Crystal record: Ni5Si (C2/m)

Ni5Si was built from Cu5Ge (C2/m) by replacing Ge by Si, then replacing Cu by Ni.

Method
The geometry is from r2SCAN (VASP, 500 eV cutoff) under symmetry constraints. Values from PBEsol (VASP) and the machine-learned potential SevenNet-l3i5 follow a separate relaxation.

Computing times, on virtual CPUs of a shared Intel Xeon server
Method | k-points | One run
r2SCAN (VASP) | 12×12×9 | not given
PBEsol (VASP) | 12×12×9 | not given
RPA@PBEsol (VASP) | n/a | not given
SevenNet-l3i5 | n/a | under 1 s on 1 CPU
PBEsol+DMFT (w2dynamics) | 10×10×8 | 13 min on 8 CPUs
One run is the wall time to compute the 6-atom cell from scratch, at fixed geometry with those k-points, plus any analysis of its bands, orbitals and charges, which differs between methods. The RPA's time for a cell covers about twenty starts of its program, on the primitive cell and several k-meshes, which count as one run. DMFT's k-points and times are for primitive cells, which can have fewer atoms, and one run covers its bands and all the iterations of its loop.

r2SCAN tends to overstate a metal's moments. The density of states is a broadened average over interpolated bands, and can be 20% or more from the value at the Fermi level itself. The spins were started parallel, and another order may lie lower.

Structure
The crystal is monoclinic (C2/m). Its primitive cell in POSCAR format:
Ni5Si
1.0
-1.7516 -1.2258 3.6435
1.7516 -1.2258 3.6435
0 4.8892 0.0812
Ni Si
5 1
Direct
0 0 0
0.3318 0.3318 0.6652
0.6682 0.6682 0.3348
0.3377 0.3377 0.1694
0.6623 0.6623 0.8306
0 0 0.5

Properties
Property | r2SCAN | PBEsol | SevenNet-l3i5
Formation energy (eV/atom) | −0.260 | −0.330 | −0.285
Spin moment per atom (μB) | 0.27 | 0.05 | n/a
Volume per atom (Å³) | 10.46 | 10.36 | 10.75
Bulk modulus (GPa) | n/a | n/a | 214
Density of states at E_F (states/eV per atom) | 0.89 | 1.28 | n/a

It has no band gap in r2SCAN, and the states at the Fermi level are mainly Ni d. Dynamical mean-field theory (PBEsol+DMFT in w2dynamics; U = 8.5 eV and J = 0.93 eV on Ni d) describes the paramagnet at 600 K. Such results depend on U and J. The paramagnet is a Fermi liquid. It has a mass enhancement of 1.7 and no large unscreened d moment.

Stability
At 0 K, SevenNet-l3i5 finds no imaginary vibration in a supercell of 48 atoms. The RPA's numerical error is about 5 meV per atom in a crystal with a clear gap and 15 in one without, or at times three times that, so it doesn't resolve smaller differences. Its formation energies count from magnetic elements whose own energies can be 0.1 to 0.2 eV per atom off. In RPA@PBEsol (VASP), at the r2SCAN geometry and so with some strain energy, this crystal's formation energy from the elements is −0.238 eV/atom.